InAlO3 (I4/mcm)

This crystal was modelled from YAlO3 (I4/mcm; itself made from LaAlO3 by substitution) by replacing Y by In.

The geometry is from PBE (VASP, 520 eV cutoff) under symmetry constraints. Single-point runs followed with G0W0@PBE (VASP) and mBJ (VASP). Values from the machine-learned potential SevenNet-0 follow a separate relaxation.

Computing times, on virtual CPUs of a shared server
Method | k-points | One run
PBE (VASP) | 6×6×6 | not given
mBJ (VASP) | 6×6×6 | not given
HSE06@PBE (GPAW) | 4×4×4 | 4.1 min on 4 CPUs
G0W0@PBE (VASP) | 3×3×3 | not given
SevenNet-0 | n/a | under 1 s on 1 CPU
One run is the wall time to compute the 10-atom cell from scratch, at fixed geometry with those k-points, plus any analysis of its bands, orbitals and charges, which differs between methods.

A machine-learned potential finds that this structure, once disturbed, distorts and gains at least 105 meV per atom. The G0W0@PBE gap is rough, as its k-mesh is coarse.

The crystal is tetragonal, I4/mcm (No. 140), with a = 5.332 Å, c = 7.222 Å. Its sites are O 8h (0.175, 0.325, 0), 4a (0, 0, 1/4); Al 4c (0, 0, 0); In 4b (0, 1/2, 1/4). Al has 6 O at 1.81 to 1.97 Å; In has 4 O at 2.23 Å.

Band gap (eV): PBE gives 0.76, G0W0@PBE gives 1.63, mBJ gives 2.33
Formation energy (eV/atom): PBE gives −2.102, SevenNet-0 gives −2.122
Volume per atom (Å³): PBE gives 10.27, SevenNet-0 gives 10.46
Harmonic-mean electron mass (m_e): PBE gives 0.204, mBJ gives 0.307
Highest TO phonon at Γ (cm⁻¹): PBE gives 858, SevenNet-0 gives 878

In PBE the gap is direct; the valence edge is mainly O p; the conduction edge is mainly In s, O p and O s.

At 0 K, PBE finds it unstable, with imaginary vibration at the zone centre (down to 262i cm⁻¹).